Relaxed structures: Cs2TeCl4Br2

In Cs2TeCl4Br2, every Cs atom was replaced by K or Rb. Each began in the structure of Cs2TeCl4Br2, and the atoms and the lattice relaxed within its symmetry.

Cs2TeCl4Br2 (I4/mmm), relaxed in HSE06 (our DFT code):
{"group": "I4/mmm", "cell": {"a": 7.773, "c": 10.773}, "sites": [["Br", "4e", 0, 0, 0.2511], ["Cl", "8h", 0.2314, 0.2314, 0], ["Cs", "4d", 0, 0.5, 0.25], ["Te", "2a", 0, 0, 0]]}

Cs2TeCl4Br2 (I4/mmm), relaxed in vdW-DF3-opt1 (Quantum ESPRESSO):
{"group": "I4/mmm", "cell": {"a": 7.46, "c": 10.318}, "sites": [["Br", "4e", 0, 0, 0.2637], ["Cl", "8h", 0.2436, 0.2436, 0], ["Cs", "4d", 0, 0.5, 0.25], ["Te", "2a", 0, 0, 0]]}

Cs2TeCl4Br2 (I4/mmm), relaxed in SCAN (VASP):
{"group": "I4/mmm", "cell": {"a": 7.608, "c": 10.465}, "sites": [["Br", "4e", 0, 0, 0.2596], ["Cl", "8h", 0.2381, 0.2381, 0], ["Cs", "4d", 0, 0.5, 0.25], ["Te", "2a", 0, 0, 0]]}

Cs2TeCl4Br2 (I4/mmm), relaxed in optB88-vdW (CP2K):
{"group": "I4/mmm", "cell": {"a": 7.612, "c": 10.436}, "sites": [["Br", "4e", 0, 0, 0.2648], ["Cl", "8h", 0.2421, 0.2421, 0], ["Cs", "4d", 0, 0.5, 0.25], ["Te", "2a", 0, 0, 0]]}

K2TeCl4Br2 (I4/mmm), unstable to distortion according to a learned potential, relaxed in HSE06 (our DFT code):
{"group": "I4/mmm", "cell": {"a": 7.377, "c": 10.681}, "sites": [["Br", "4e", 0, 0, 0.2527], ["Cl", "8h", 0.2428, 0.2428, 0], ["K", "4d", 0, 0.5, 0.25], ["Te", "2a", 0, 0, 0]]}

K2TeCl4Br2 (I4/mmm), unstable to distortion according to a learned potential, relaxed in r2SCAN (our DFT code):
{"group": "I4/mmm", "cell": {"a": 7.272, "c": 10.591}, "sites": [["Br", "4e", 0, 0, 0.2559], ["Cl", "8h", 0.2473, 0.2473, 0], ["K", "4d", 0, 0.5, 0.25], ["Te", "2a", 0, 0, 0]]}

K2TeCl4Br2 (I4/mmm), unstable to distortion according to a learned potential, relaxed in vdW-DF3-opt1 (Quantum ESPRESSO):
{"group": "I4/mmm", "cell": {"a": 7.116, "c": 10.398}, "sites": [["Br", "4e", 0, 0, 0.2605], ["Cl", "8h", 0.2466, 0.2466, 0.5], ["K", "4d", 0, 0.5, 0.25], ["Te", "2a", 0, 0, 0]]}

K2TeCl4Br2 (I4/mmm), unstable to distortion according to a learned potential, relaxed in optB88-vdW (CP2K):
{"group": "I4/mmm", "cell": {"a": 7.224, "c": 10.542}, "sites": [["Br", "4e", 0, 0, 0.2607], ["Cl", "8h", 0.2471, 0.2471, 0.5], ["K", "4d", 0, 0.5, 0.25], ["Te", "2a", 0, 0, 0]]}

Rb2TeCl4Br2 (I4/mmm), unstable to distortion according to a learned potential, relaxed in r2SCAN (our DFT code):
{"group": "I4/mmm", "cell": {"a": 7.417, "c": 10.557}, "sites": [["Br", "4e", 0, 0, 0.2569], ["Cl", "8h", 0.2432, 0.2432, 0], ["Rb", "4d", 0, 0.5, 0.25], ["Te", "2a", 0, 0, 0]]}

Rb2TeCl4Br2 (I4/mmm), unstable to distortion according to a learned potential, relaxed in vdW-DF3-opt1 (Quantum ESPRESSO):
{"group": "I4/mmm", "cell": {"a": 7.254, "c": 10.355}, "sites": [["Br", "4e", 0, 0, 0.262], ["Cl", "8h", 0.2495, 0.2495, 0], ["Rb", "4d", 0, 0.5, 0.25], ["Te", "2a", 0, 0, 0]]}

Rb2TeCl4Br2 (I4/mmm), unstable to distortion according to a learned potential, relaxed in SCAN (VASP):
{"group": "I4/mmm", "cell": {"a": 7.357, "c": 10.493}, "sites": [["Br", "4e", 0, 0, 0.2582], ["Cl", "8h", 0.2454, 0.2454, 0], ["Rb", "4d", 0, 0.5, 0.25], ["Te", "2a", 0, 0, 0]]}

Rb2TeCl4Br2 (I4/mmm), unstable to distortion according to a learned potential, relaxed in optB88-vdW (CP2K):
{"group": "I4/mmm", "cell": {"a": 7.362, "c": 10.472}, "sites": [["Br", "4e", 0, 0, 0.2627], ["Cl", "8h", 0.2491, 0.2491, 0], ["Rb", "4d", 0, 0.5, 0.25], ["Te", "2a", 0, 0, 0]]}

Rb2TeCl4Br2 (I4/mmm), held on the lattice of Cs2TeCl4Br2, relaxed in HSE06 (our DFT code):
{"group": "I4/mmm", "cell": {"a": 7.776, "c": 10.788}, "sites": [["Br", "4e", 0, 0, 0.2509], ["Cl", "8h", 0.2315, 0.2315, 0], ["Rb", "4d", 0, 0.5, 0.25], ["Te", "2a", 0, 0, 0]]}

Rb2TeCl4Br2 (I4/mmm), held on the lattice of Cs2TeCl4Br2, relaxed in PBEsol (our DFT code):
{"group": "I4/mmm", "cell": {"a": 7.549, "c": 10.442}, "sites": [["Br", "4e", 0, 0, 0.2589], ["Cl", "8h", 0.2387, 0.2387, 0], ["Rb", "4d", 0, 0.5, 0.25], ["Te", "2a", 0, 0, 0]]}

Rb2TeCl4Br2 (I4/mmm), held on the lattice of Cs2TeCl4Br2, relaxed in r2SCAN (our DFT code):
{"group": "I4/mmm", "cell": {"a": 7.659, "c": 10.595}, "sites": [["Br", "4e", 0, 0, 0.2566], ["Cl", "8h", 0.2364, 0.2364, 0], ["Rb", "4d", 0, 0.5, 0.25], ["Te", "2a", 0, 0, 0]]}

Rb2TeCl4Br2 (I4/mmm), held on the lattice of Cs2TeCl4Br2, relaxed in vdW-DF3-opt1 (Quantum ESPRESSO):
{"group": "I4/mmm", "cell": {"a": 7.46, "c": 10.318}, "sites": [["Br", "4e", 0, 0, 0.2635], ["Cl", "8h", 0.2436, 0.2436, 0], ["Rb", "4d", 0, 0.5, 0.25], ["Te", "2a", 0, 0, 0]]}

Rb2TeCl4Br2 (I4/mmm), held on the lattice of Cs2TeCl4Br2, relaxed in optB88-vdW (CP2K):
{"group": "I4/mmm", "cell": {"a": 7.612, "c": 10.435}, "sites": [["Br", "4e", 0, 0, 0.2646], ["Cl", "8h", 0.2421, 0.2421, 0], ["Rb", "4d", 0, 0.5, 0.25], ["Te", "2a", 0, 0, 0]]}
